Relaxed structures: Al2CO

In Al2CO, a fraction x of the O atoms was replaced by S. Every composition used one cell of 16 atoms with 4 of these sites, and the atoms and the lattice relaxed.

Al4C2SO (Pm), relaxed in PBEsol (VASP):
{"group": "Pm", "cell": {"a": 5.744, "b": 3.315, "c": 6.261, "beta": 107.32}, "sites": [["Al", "1a", 0.011, 0, 0.9445], ["Al", "1a", 0.5303, 0, 0.5878], ["Al", "1b", 0.0201, 0.5, 0.5564], ["Al", "1b", 0.4554, 0.5, 0.9552], ["C", "1a", 0.8771, 0, 0.6271], ["C", "1b", 0.3778, 0.5, 0.6349], ["O", "1a", 0.3489, 0, 0.0528], ["S", "1b", 0.8794, 0.5, 0.1413]]}
